Relaxed structures: Ga2Al3As5

The outermost plane of As on both faces of a (100) film of Ga2Al3As5 was replaced by P or Sb. The film has 40 atoms in its cell. They relaxed, at the in-plane lattice that an earlier step gave it.

A (100) film of Ga2Al3As5, about 8 Å thick ({110} on the underlying cubic axes), relaxed in PBE (VASP):
40
Lattice="5.7315 0 0 0 20.2951 0 0 0 19.1047" pbc="T T F"
As 4.314 0 6.24
As 4.319 4.073 6.256
As 4.326 8.123 6.266
As 4.326 12.172 6.266
As 4.319 16.222 6.256
Ga 3.141 2.036 6.99
Al 3.162 6.099 7.023
Al 3.16 10.148 7.017
Al 3.162 14.196 7.023
Ga 3.141 18.259 6.99
Al 5.567 0 8.391
Al 5.564 4.066 8.404
Ga 5.575 8.121 8.432
Ga 5.575 12.174 8.432
Al 5.564 16.229 8.404
As 1.269 2.033 8.577
As 1.293 6.081 8.601
As 1.303 10.148 8.613
As 1.293 14.214 8.601
As 1.269 18.262 8.577
As 4.169 0 10.492
As 4.159 4.066 10.503
As 4.135 8.115 10.528
As 4.135 12.18 10.528
As 4.159 16.229 10.503
Ga 2.709 2.027 10.673
Al 2.698 6.082 10.701
Al 2.701 10.148 10.714
Al 2.698 14.213 10.701
Ga 2.709 18.268 10.673
Al 0.294 0 12.087
Al 0.296 4.048 12.082
Ga 0.276 8.112 12.115
Ga 0.276 12.183 12.115
Al 0.296 16.247 12.082
As 1.46 2.024 12.838
As 1.454 6.074 12.849
As 1.454 14.221 12.849
As 1.46 18.271 12.838
As 1.448 10.148 12.865

A (100) film of Ga2Al3As5, about 8 Å thick ({110} on the underlying cubic axes), with P for the outermost As, relaxed in PBE (VASP):
40
Lattice="5.7315 0 0 0 20.2951 0 0 0 19.6285" pbc="T T F"
P 4.285 0 6.662
P 4.279 4.07 6.68
P 4.279 8.121 6.691
P 4.279 12.174 6.691
P 4.279 16.225 6.68
Ga 3.186 2.031 7.286
Al 3.204 6.096 7.314
Al 3.206 10.148 7.309
Al 3.204 14.199 7.314
Ga 3.186 18.264 7.286
Al 5.561 0 8.662
Al 5.558 4.062 8.671
Ga 5.574 8.119 8.693
Ga 5.574 12.176 8.693
Al 5.558 16.233 8.671
As 1.271 2.032 8.821
As 1.293 6.079 8.837
As 1.303 10.148 8.847
As 1.293 14.216 8.837
As 1.271 18.264 8.821
As 4.169 0 10.782
As 4.158 4.069 10.791
As 4.136 8.116 10.808
As 4.136 12.179 10.808
As 4.158 16.227 10.791
Ga 2.709 2.028 10.935
Ga 2.709 18.267 10.935
Al 2.692 6.085 10.957
Al 2.696 10.148 10.966
Al 2.692 14.21 10.957
Al 0.34 0 12.32
Al 0.339 4.052 12.315
Ga 0.32 8.116 12.343
Ga 0.32 12.179 12.343
Al 0.339 16.243 12.315
P 1.413 2.026 12.937
P 1.414 6.077 12.948
P 1.414 14.218 12.948
P 1.413 18.269 12.937
P 1.419 10.148 12.966

A (100) film of Ga2Al3As5, about 8 Å thick ({110} on the underlying cubic axes), with Sb for the outermost As, relaxed in PBE (VASP):
40
Lattice="5.7315 0 0 0 20.2951 0 0 0 19.6285" pbc="T T F"
Sb 4.35 0 6.215
Sb 4.378 4.069 6.232
Sb 4.378 16.226 6.232
Sb 4.392 8.121 6.251
Sb 4.392 12.174 6.251
Ga 3.058 2.037 7.193
Al 3.074 6.093 7.241
Al 3.066 10.148 7.234
Al 3.074 14.202 7.241
Ga 3.058 18.258 7.193
Al 5.594 0 8.627
Al 5.591 4.067 8.647
Al 5.591 16.228 8.647
Ga 5.589 8.124 8.675
Ga 5.589 12.171 8.675
As 1.28 2.033 8.876
As 1.299 6.085 8.916
As 1.31 10.148 8.931
As 1.299 14.21 8.916
As 1.28 18.262 8.876
As 4.176 0 10.698
As 4.164 4.063 10.713
As 4.164 16.232 10.713
As 4.146 8.114 10.752
As 4.146 12.181 10.752
Ga 2.723 2.024 10.954
Al 2.726 6.081 10.981
Al 2.728 10.148 11.001
Al 2.726 14.214 10.981
Ga 2.723 18.271 10.954
Al 0.2 0 12.394
Al 0.209 4.054 12.387
Ga 0.192 8.11 12.435
Ga 0.192 12.185 12.435
Al 0.209 16.241 12.387
Sb 1.527 2.026 13.377
Sb 1.512 6.078 13.397
Sb 1.484 10.148 13.413
Sb 1.512 14.217 13.397
Sb 1.527 18.269 13.377
